Relaxed structures: YZr3

In YZr3, every Y atom was replaced by Sc, La or Lu. Each began in the structure of YZr3, and the atoms and the lattice relaxed within its symmetry.

YZr3 (P-6m2), relaxed in PBEsol (our DFT code):
{"group": "P-6m2", "cell": {"a": 3.264, "c": 10.449}, "sites": [["Y", "1a", 0, 0, 0], ["Zr", "1b", 0, 0, 0.5], ["Zr", "2h", "1/3", "2/3", 0.2619]]}

YZr3 (P-6m2), relaxed in LDA (GPAW):
{"group": "P-6m2", "cell": {"a": 3.217, "c": 10.351}, "sites": [["Y", "1a", 0, 0, 0], ["Zr", "1b", 0, 0, 0.5], ["Zr", "2h", "1/3", "2/3", 0.2618]]}

YZr3 (P-6m2), relaxed in mBEEF (VASP):
{"group": "P-6m2", "cell": {"a": 3.323, "c": 10.54}, "sites": [["Y", "1a", 0, 0, 0], ["Zr", "1b", 0, 0, 0.5], ["Zr", "2h", "1/3", "2/3", 0.2642]]}

YZr3 (P-6m2), relaxed in r2SCAN+SOC (our DFT code):
{"group": "P-6m2", "cell": {"a": 3.332, "c": 10.558}, "sites": [["Y", "1a", 0, 0, 0], ["Zr", "1b", 0, 0, 0.5], ["Zr", "2h", "1/3", "2/3", 0.2632]]}

YZr3 (P-6m2), relaxed in HSE06 (our DFT code):
{"group": "P-6m2", "cell": {"a": 3.335, "c": 10.566}, "sites": [["Y", "1a", 0, 0, 0], ["Zr", "1b", 0, 0, 0.5], ["Zr", "2h", "1/3", "2/3", 0.2637]]}

YZr3 (P-6m2), relaxed in HISS+SOC (our DFT code):
{"group": "P-6m2", "cell": {"a": 3.349, "c": 10.603}, "sites": [["Y", "1a", 0, 0, 0], ["Zr", "1b", 0, 0, 0.5], ["Zr", "2h", "1/3", "2/3", 0.2644]]}

ScZr3 (P-6m2), relaxed in PBEsol (our DFT code):
{"group": "P-6m2", "cell": {"a": 3.205, "c": 10.177}, "sites": [["Sc", "1a", 0, 0, 0], ["Zr", "1b", 0, 0, 0.5], ["Zr", "2h", "1/3", "2/3", 0.2517]]}

ScZr3 (P-6m2), relaxed in mBEEF (VASP):
{"group": "P-6m2", "cell": {"a": 3.253, "c": 10.27}, "sites": [["Sc", "1a", 0, 0, 0], ["Zr", "1b", 0, 0, 0.5], ["Zr", "2h", "1/3", "2/3", 0.2541]]}

ScZr3 (P-6m2), relaxed in r2SCAN+SOC (our DFT code):
{"group": "P-6m2", "cell": {"a": 3.263, "c": 10.288}, "sites": [["Sc", "1a", 0, 0, 0], ["Zr", "1b", 0, 0, 0.5], ["Zr", "2h", "1/3", "2/3", 0.2529]]}

ScZr3 (P-6m2), relaxed in HSE06 (our DFT code):
{"group": "P-6m2", "cell": {"a": 3.267, "c": 10.3}, "sites": [["Sc", "1a", 0, 0, 0], ["Zr", "1b", 0, 0, 0.5], ["Zr", "2h", "1/3", "2/3", 0.2536]]}

ScZr3 (P-6m2), relaxed in HISS+SOC (our DFT code):
{"group": "P-6m2", "cell": {"a": 3.282, "c": 10.329}, "sites": [["Sc", "1a", 0, 0, 0], ["Zr", "1b", 0, 0, 0.5], ["Zr", "2h", "1/3", "2/3", 0.2547]]}

LaZr3 (P-6m2), relaxed in PBEsol (our DFT code):
{"group": "P-6m2", "cell": {"a": 3.241, "c": 10.799}, "sites": [["La", "1a", 0, 0, 0], ["Zr", "1b", 0, 0, 0.5], ["Zr", "2h", "1/3", "2/3", 0.2693]]}

LaZr3 (P-6m2), relaxed in mBEEF (VASP):
{"group": "P-6m2", "cell": {"a": 3.286, "c": 10.847}, "sites": [["La", "1a", 0, 0, 0], ["Zr", "1b", 0, 0, 0.5], ["Zr", "2h", "1/3", "2/3", 0.2699]]}

LaZr3 (P-6m2), relaxed in r2SCAN+SOC (our DFT code):
{"group": "P-6m2", "cell": {"a": 3.31, "c": 10.928}, "sites": [["La", "1a", 0, 0, 0], ["Zr", "1b", 0, 0, 0.5], ["Zr", "2h", "1/3", "2/3", 0.2709]]}

LaZr3 (P-6m2), relaxed in HSE06 (our DFT code):
{"group": "P-6m2", "cell": {"a": 3.326, "c": 10.909}, "sites": [["La", "1a", 0, 0, 0], ["Zr", "1b", 0, 0, 0.5], ["Zr", "2h", "1/3", "2/3", 0.272]]}

LaZr3 (P-6m2), relaxed in HISS+SOC (our DFT code):
{"group": "P-6m2", "cell": {"a": 3.338, "c": 10.98}, "sites": [["La", "1a", 0, 0, 0], ["Zr", "1b", 0, 0, 0.5], ["Zr", "2h", "1/3", "2/3", 0.2732]]}

LuZr3 (P-6m2), relaxed in PBEsol (our DFT code):
{"group": "P-6m2", "cell": {"a": 3.242, "c": 10.294}, "sites": [["Lu", "1a", 0, 0, 0], ["Zr", "1b", 0, 0, 0.5], ["Zr", "2h", "1/3", "2/3", 0.2567]]}

LuZr3 (P-6m2), relaxed in LDA (GPAW):
{"group": "P-6m2", "cell": {"a": 3.194, "c": 10.195}, "sites": [["Lu", "1a", 0, 0, 0], ["Zr", "1b", 0, 0, 0.5], ["Zr", "2h", "1/3", "2/3", 0.2562]]}

LuZr3 (P-6m2), relaxed in mBEEF (VASP):
{"group": "P-6m2", "cell": {"a": 3.297, "c": 10.341}, "sites": [["Lu", "1a", 0, 0, 0], ["Zr", "1b", 0, 0, 0.5], ["Zr", "2h", "1/3", "2/3", 0.258]]}

LuZr3 (P-6m2), relaxed in r2SCAN+SOC (our DFT code):
{"group": "P-6m2", "cell": {"a": 3.302, "c": 10.392}, "sites": [["Lu", "1a", 0, 0, 0], ["Zr", "1b", 0, 0, 0.5], ["Zr", "2h", "1/3", "2/3", 0.2574]]}

LuZr3 (P-6m2), relaxed in HSE06 (our DFT code):
{"group": "P-6m2", "cell": {"a": 3.314, "c": 10.45}, "sites": [["Lu", "1a", 0, 0, 0], ["Zr", "1b", 0, 0, 0.5], ["Zr", "2h", "1/3", "2/3", 0.2597]]}

LuZr3 (P-6m2), relaxed in HISS+SOC (our DFT code):
{"group": "P-6m2", "cell": {"a": 3.324, "c": 10.478}, "sites": [["Lu", "1a", 0, 0, 0], ["Zr", "1b", 0, 0, 0.5], ["Zr", "2h", "1/3", "2/3", 0.2602]]}

ScZr3 (P-6m2), held on the lattice of YZr3, relaxed in r2SCAN (our DFT code):
{"group": "P-6m2", "cell": {"a": 3.332, "c": 10.558}, "sites": [["Sc", "1a", 0, 0, 0], ["Zr", "1b", 0, 0, 0.5], ["Zr", "2h", "1/3", "2/3", 0.2554]]}

ScZr3 (P-6m2), held on the lattice of YZr3, relaxed in PBEsol (our DFT code):
{"group": "P-6m2", "cell": {"a": 3.264, "c": 10.449}, "sites": [["Sc", "1a", 0, 0, 0], ["Zr", "1b", 0, 0, 0.5], ["Zr", "2h", "1/3", "2/3", 0.254]]}

ScZr3 (P-6m2), held on the lattice of YZr3, relaxed in mBEEF (VASP):
{"group": "P-6m2", "cell": {"a": 3.323, "c": 10.541}, "sites": [["Sc", "1a", 0, 0, 0], ["Zr", "1b", 0, 0, 0.5], ["Zr", "2h", "1/3", "2/3", 0.2566]]}

ScZr3 (P-6m2), held on the lattice of YZr3, relaxed in r2SCAN+SOC (our DFT code):
{"group": "P-6m2", "cell": {"a": 3.332, "c": 10.558}, "sites": [["Sc", "1a", 0, 0, 0], ["Zr", "1b", 0, 0, 0.5], ["Zr", "2h", "1/3", "2/3", 0.2553]]}

ScZr3 (P-6m2), held on the lattice of YZr3, relaxed in HSE06 (our DFT code):
{"group": "P-6m2", "cell": {"a": 3.335, "c": 10.567}, "sites": [["Sc", "1a", 0, 0, 0], ["Zr", "1b", 0, 0, 0.5], ["Zr", "2h", "1/3", "2/3", 0.2561]]}

ScZr3 (P-6m2), held on the lattice of YZr3, relaxed in HISS+SOC (our DFT code):
{"group": "P-6m2", "cell": {"a": 3.349, "c": 10.607}, "sites": [["Sc", "1a", 0, 0, 0], ["Zr", "1b", 0, 0, 0.5], ["Zr", "2h", "1/3", "2/3", 0.2571]]}
